Relaxed structures: K3Sb

Hydrostatic pressure was applied to K3Sb. The atoms and the lattice relaxed at each pressure.

K3Sb (Fm-3m), relaxed in PBE+D3 (CP2K):
{"group": "Fm-3m", "cell": {"a": 8.511}, "sites": [["K", "4b", 0, 0, 0.5], ["K", "8c", 0.25, 0.25, 0.25], ["Sb", "4a", 0, 0, 0]]}

K3Sb (Fm-3m), at 1 GPa, relaxed in LDA (our DFT code):
{"group": "Fm-3m", "cell": {"a": 8.048}, "sites": [["K", "4b", 0, 0, 0.5], ["K", "8c", 0.25, 0.25, 0.25], ["Sb", "4a", 0, 0, 0]]}

K3Sb (Fm-3m), at 1 GPa, relaxed in PBE (VASP):
{"group": "Fm-3m", "cell": {"a": 8.375}, "sites": [["K", "4b", 0, 0, 0.5], ["K", "8c", 0.25, 0.25, 0.25], ["Sb", "4a", 0, 0, 0]]}

K3Sb (Fm-3m), at 1 GPa, relaxed in r2SCAN (VASP):
{"group": "Fm-3m", "cell": {"a": 8.295}, "sites": [["K", "4b", 0, 0, 0.5], ["K", "8c", 0.25, 0.25, 0.25], ["Sb", "4a", 0, 0, 0]]}

K3Sb (Fm-3m), at 1 GPa, relaxed in PBE+D3 (CP2K):
{"group": "Fm-3m", "cell": {"a": 8.306}, "sites": [["K", "4b", 0, 0, 0.5], ["K", "8c", 0.25, 0.25, 0.25], ["Sb", "4a", 0, 0, 0]]}

K3Sb (Fm-3m), at 2 GPa, relaxed in LDA (our DFT code):
{"group": "Fm-3m", "cell": {"a": 7.935}, "sites": [["K", "4b", 0, 0, 0.5], ["K", "8c", 0.25, 0.25, 0.25], ["Sb", "4a", 0, 0, 0]]}

K3Sb (Fm-3m), at 2 GPa, relaxed in PBE (VASP):
{"group": "Fm-3m", "cell": {"a": 8.231}, "sites": [["K", "4b", 0, 0, 0.5], ["K", "8c", 0.25, 0.25, 0.25], ["Sb", "4a", 0, 0, 0]]}

K3Sb (Fm-3m), at 2 GPa, relaxed in r2SCAN (VASP):
{"group": "Fm-3m", "cell": {"a": 8.166}, "sites": [["K", "4b", 0, 0, 0.5], ["K", "8c", 0.25, 0.25, 0.25], ["Sb", "4a", 0, 0, 0]]}

K3Sb (Fm-3m), at 2 GPa, relaxed in PBE+D3 (CP2K):
{"group": "Fm-3m", "cell": {"a": 8.151}, "sites": [["K", "4b", 0, 0, 0.5], ["K", "8c", 0.25, 0.25, 0.25], ["Sb", "4a", 0, 0, 0]]}

K3Sb (Fm-3m), at 3 GPa, relaxed in LDA (our DFT code):
{"group": "Fm-3m", "cell": {"a": 7.838}, "sites": [["K", "4b", 0, 0, 0.5], ["K", "8c", 0.25, 0.25, 0.25], ["Sb", "4a", 0, 0, 0]]}

K3Sb (Fm-3m), at 3 GPa, relaxed in PBE (VASP):
{"group": "Fm-3m", "cell": {"a": 8.113}, "sites": [["K", "4b", 0, 0, 0.5], ["K", "8c", 0.25, 0.25, 0.25], ["Sb", "4a", 0, 0, 0]]}

K3Sb (Fm-3m), at 3 GPa, relaxed in r2SCAN (VASP):
{"group": "Fm-3m", "cell": {"a": 8.059}, "sites": [["K", "4b", 0, 0, 0.5], ["K", "8c", 0.25, 0.25, 0.25], ["Sb", "4a", 0, 0, 0]]}

K3Sb (Fm-3m), at 3 GPa, relaxed in PBE+D3 (CP2K):
{"group": "Fm-3m", "cell": {"a": 8.026}, "sites": [["K", "4b", 0, 0, 0.5], ["K", "8c", 0.25, 0.25, 0.25], ["Sb", "4a", 0, 0, 0]]}

K3Sb (Fm-3m), at 4 GPa, relaxed in LDA (our DFT code):
{"group": "Fm-3m", "cell": {"a": 7.755}, "sites": [["K", "4b", 0, 0, 0.5], ["K", "8c", 0.25, 0.25, 0.25], ["Sb", "4a", 0, 0, 0]]}

K3Sb (Fm-3m), at 4 GPa, relaxed in PBE (VASP):
{"group": "Fm-3m", "cell": {"a": 8.013}, "sites": [["K", "4b", 0, 0, 0.5], ["K", "8c", 0.25, 0.25, 0.25], ["Sb", "4a", 0, 0, 0]]}

K3Sb (Fm-3m), at 4 GPa, relaxed in r2SCAN (VASP):
{"group": "Fm-3m", "cell": {"a": 7.966}, "sites": [["K", "4b", 0, 0, 0.5], ["K", "8c", 0.25, 0.25, 0.25], ["Sb", "4a", 0, 0, 0]]}

K3Sb (Fm-3m), at 4 GPa, relaxed in PBE+D3 (CP2K):
{"group": "Fm-3m", "cell": {"a": 7.922}, "sites": [["K", "4b", 0, 0, 0.5], ["K", "8c", 0.25, 0.25, 0.25], ["Sb", "4a", 0, 0, 0]]}
